Relaxed structures: Hf2MoO6

In Hf2MoO6, one Mo atom in 4 was replaced by V, Fe or W. All runs used one cell of 36 atoms, in which the atoms and the lattice relaxed.

Hf2MoO6 (P-1), spin-polarized, relaxed in PBEsol:
{"group": "P-1", "cell": {"a": 3.292, "b": 4.044, "c": 7.863, "alpha": 104.76, "beta": 102.06, "gamma": 90.03}, "sites": [["Hf", "2i", 0.328, 0.3304, 0.6563], ["Mo", "1a", 0, 0, 0], ["O", "2i", 0.1051, 0.7954, 0.2095], ["O", "2i", 0.2688, 0.7572, 0.5377], ["O", "2i", 0.4435, 0.7309, 0.8868]]}

V substituting for Mo in Hf2MoO6 (P-1), 1 in 4, spin-polarized, relaxed in PBEsol:
{"group": "P-1", "cell": {"a": 7.699, "b": 7.699, "c": 7.836, "alpha": 87.75, "beta": 71.62, "gamma": 63.56}, "sites": [["Hf", "2i", 0.007, 0.3297, 0.6563], ["Hf", "2i", 0.2442, 0.9201, 0.3423], ["Hf", "2i", 0.2543, 0.5837, 0.6577], ["Hf", "2i", 0.4982, 0.1692, 0.3423], ["Mo", "1e", 0.5, 0.5, 0], ["Mo", "2i", 0.2467, 0.2468, 0.9999], ["O", "2i", 0.0182, 0.4296, 0.2075], ["O", "2i", 0.0424, 0.8231, 0.5368], ["O", "2i", 0.0618, 0.2146, 0.886], ["O", "2i", 0.1861, 0.033, 0.1134], ["O", "2i", 0.2081, 0.4272, 0.4624], ["O", "2i", 0.2292, 0.8217, 0.7952], ["O", "2i", 0.2682, 0.6793, 0.208], ["O", "2i", 0.2937, 0.0726, 0.5364], ["O", "2i", 0.3109, 0.4653, 0.8872], ["O", "2i", 0.4374, 0.2825, 0.1125], ["O", "2i", 0.4571, 0.6767, 0.4619], ["O", "2i", 0.4817, 0.0698, 0.793], ["V", "1a", 0, 0, 0]]}

V substituting for Mo in Hf2MoO6 (P-1), 1 in 4, spin-polarized, relaxed in HISS:
{"group": "P-1", "cell": {"a": 7.728, "b": 7.731, "c": 7.845, "alpha": 71.62, "beta": 87.7, "gamma": 63.38}, "sites": [["Hf", "2i", 0.0835, 0.7539, 0.6583], ["Hf", "2i", 0.1685, 0.4988, 0.342], ["Hf", "2i", 0.3301, 0.0044, 0.6554], ["Hf", "2i", 0.4144, 0.7476, 0.3411], ["Mo", "1e", 0.5, 0.5, 0], ["Mo", "2i", 0.2475, 0.2471, 0.9999], ["O", "2i", 0.0399, 0.1906, 0.1158], ["O", "2i", 0.0719, 0.2961, 0.5319], ["O", "2i", 0.0766, 0.4743, 0.7985], ["O", "2i", 0.1748, 0.9597, 0.4615], ["O", "2i", 0.1808, 0.7675, 0.2045], ["O", "2i", 0.2191, 0.0707, 0.8815], ["O", "2i", 0.2765, 0.4272, 0.1181], ["O", "2i", 0.3125, 0.7422, 0.7849], ["O", "2i", 0.3237, 0.5434, 0.5333], ["O", "2i", 0.4236, 0.0269, 0.2012], ["O", "2i", 0.4292, 0.2051, 0.4681], ["O", "2i", 0.457, 0.3059, 0.8818], ["V", "1a", 0, 0, 0]]}

V substituting for Mo in Hf2MoO6 (P-1), 1 in 4, spin-polarized, relaxed in HSE06:
{"group": "P-1", "cell": {"a": 7.741, "b": 7.742, "c": 7.861, "alpha": 87.8, "beta": 71.61, "gamma": 63.55}, "sites": [["Hf", "2i", 0.0053, 0.3297, 0.6553], ["Hf", "2i", 0.2452, 0.9177, 0.341], ["Hf", "2i", 0.2532, 0.5853, 0.6584], ["Hf", "2i", 0.4982, 0.1691, 0.3421], ["Mo", "1e", 0.5, 0.5, 0], ["Mo", "2i", 0.2472, 0.2482, 0.9996], ["O", "2i", 0.0257, 0.4238, 0.2027], ["O", "2i", 0.0408, 0.825, 0.5381], ["O", "2i", 0.0703, 0.2199, 0.8816], ["O", "2i", 0.1893, 0.039, 0.115], ["O", "2i", 0.2058, 0.4287, 0.4671], ["O", "2i", 0.2324, 0.8196, 0.7949], ["O", "2i", 0.2592, 0.6861, 0.214], ["O", "2i", 0.2958, 0.0719, 0.5323], ["O", "2i", 0.3064, 0.4585, 0.8837], ["O", "2i", 0.4293, 0.2779, 0.1167], ["O", "2i", 0.4573, 0.6759, 0.4653], ["O", "2i", 0.4761, 0.0749, 0.798], ["V", "1a", 0, 0, 0]]}

Fe substituting for Mo in Hf2MoO6 (P-1), 1 in 4, spin-polarized, relaxed in PBEsol:
36
Lattice="-6.545 4.08 -0.063 -6.557 -4.0581 -0.0481 -1.6987 -2.1064 7.3873" pbc="T T T"
Mo -9.907 0.019 -0.077
Mo -6.577 0.017 -0.047
Mo -3.273 0.008 -0.02
Fe -0.046 0.005 0.009
O -11.256 -0.916 0.821
O -4.924 -0.866 0.794
O -8.277 -0.844 0.763
O -1.77 -0.897 0.853
O -6.569 -2.837 1.475
O -9.862 1.239 1.453
O -3.29 1.177 1.543
O -6.554 1.283 1.489
Hf -11.491 -2.051 2.508
Hf -8.201 -2.06 2.462
Hf -4.968 -2.048 2.495
Hf -8.215 2.048 2.458
O -11.49 -0.059 3.342
O -8.222 -0.072 3.349
O -8.231 -4.134 3.366
O -4.962 -0.076 3.394
O -9.851 -2.003 3.918
O -6.605 -2.013 3.933
O -3.32 -2.023 3.941
O -6.596 2.064 3.931
Hf -6.605 -4.091 4.788
Hf -3.325 -0.068 4.844
Hf -9.845 -0.012 4.794
Hf -6.63 -0.03 4.824
O -8.244 -3.363 5.81
O -11.542 -3.298 5.771
O -4.965 -3.271 5.814
O -8.239 0.759 5.82
O -12.953 -1.151 6.408
O -9.96 -1.228 6.5
O -6.608 -1.217 6.524
O -3.457 -1.195 6.514

W substituting for Mo in Hf2MoO6 (P-1), 1 in 4, spin-polarized, relaxed in PBEsol:
{"group": "P-1", "cell": {"a": 7.736, "b": 7.736, "c": 7.871, "alpha": 87.47, "beta": 71.74, "gamma": 62.96}, "sites": [["Hf", "2i", 0.0037, 0.3315, 0.6569], ["Hf", "2i", 0.2449, 0.9188, 0.3439], ["Hf", "2i", 0.2551, 0.5791, 0.6554], ["Hf", "2i", 0.4935, 0.1683, 0.3439], ["Mo", "1e", 0.5, 0.5, 0], ["Mo", "2i", 0.2512, 0.2512, 0.9999], ["O", "2i", 0.0147, 0.433, 0.2112], ["O", "2i", 0.0428, 0.8229, 0.5392], ["O", "2i", 0.0582, 0.2143, 0.8878], ["O", "2i", 0.1861, 0.0302, 0.1124], ["O", "2i", 0.2079, 0.4264, 0.4623], ["O", "2i", 0.2288, 0.8224, 0.7957], ["O", "2i", 0.2677, 0.6799, 0.2112], ["O", "2i", 0.2918, 0.0734, 0.5388], ["O", "2i", 0.3128, 0.4684, 0.8855], ["O", "2i", 0.4404, 0.284, 0.1131], ["O", "2i", 0.456, 0.6781, 0.4656], ["O", "2i", 0.486, 0.0676, 0.7884], ["W", "1a", 0, 0, 0]]}

W substituting for Mo in Hf2MoO6 (P-1), 1 in 4, spin-polarized, relaxed in HISS:
{"group": "P-1", "cell": {"a": 7.741, "b": 7.749, "c": 7.921, "alpha": 71.37, "beta": 87.1, "gamma": 62.81}, "sites": [["Hf", "2i", 0.0825, 0.7526, 0.6565], ["Hf", "2i", 0.1675, 0.4953, 0.3438], ["Hf", "2i", 0.3329, 0.0006, 0.657], ["Hf", "2i", 0.4208, 0.7475, 0.3436], ["Mo", "1e", 0.5, 0.5, 0], ["Mo", "2i", 0.251, 0.2508, 0.9993], ["O", "2i", 0.0315, 0.1817, 0.1143], ["O", "2i", 0.0635, 0.4883, 0.7882], ["O", "2i", 0.0735, 0.292, 0.5365], ["O", "2i", 0.1766, 0.7755, 0.1998], ["O", "2i", 0.1769, 0.9573, 0.4625], ["O", "2i", 0.2093, 0.0585, 0.8823], ["O", "2i", 0.2915, 0.44, 0.1186], ["O", "2i", 0.319, 0.7299, 0.788], ["O", "2i", 0.3206, 0.5462, 0.5287], ["O", "2i", 0.4263, 0.2076, 0.4659], ["O", "2i", 0.4342, 0.0164, 0.2126], ["O", "2i", 0.463, 0.3151, 0.879], ["W", "1a", 0, 0, 0]]}

W substituting for Mo in Hf2MoO6 (P-1), 1 in 4, spin-polarized, relaxed in HSE06:
{"group": "P-1", "cell": {"a": 7.756, "b": 7.764, "c": 7.93, "alpha": 71.34, "beta": 87.17, "gamma": 62.99}, "sites": [["Hf", "2i", 0.0816, 0.7534, 0.6565], ["Hf", "2i", 0.1681, 0.4947, 0.3439], ["Hf", "2i", 0.3322, 0.0014, 0.6571], ["Hf", "2i", 0.4214, 0.7469, 0.3437], ["Mo", "1e", 0.5, 0.5, 0], ["Mo", "2i", 0.2511, 0.251, 0.9993], ["O", "2i", 0.0316, 0.1827, 0.1136], ["O", "2i", 0.0637, 0.4879, 0.788], ["O", "2i", 0.0737, 0.2917, 0.5369], ["O", "2i", 0.1769, 0.9573, 0.4623], ["O", "2i", 0.1771, 0.7747, 0.2007], ["O", "2i", 0.2102, 0.0583, 0.8833], ["O", "2i", 0.2909, 0.4408, 0.1172], ["O", "2i", 0.3188, 0.73, 0.7887], ["O", "2i", 0.3209, 0.5456, 0.53], ["O", "2i", 0.4262, 0.2081, 0.465], ["O", "2i", 0.4343, 0.0162, 0.2126], ["O", "2i", 0.4641, 0.3142, 0.8807], ["W", "1a", 0, 0, 0]]}
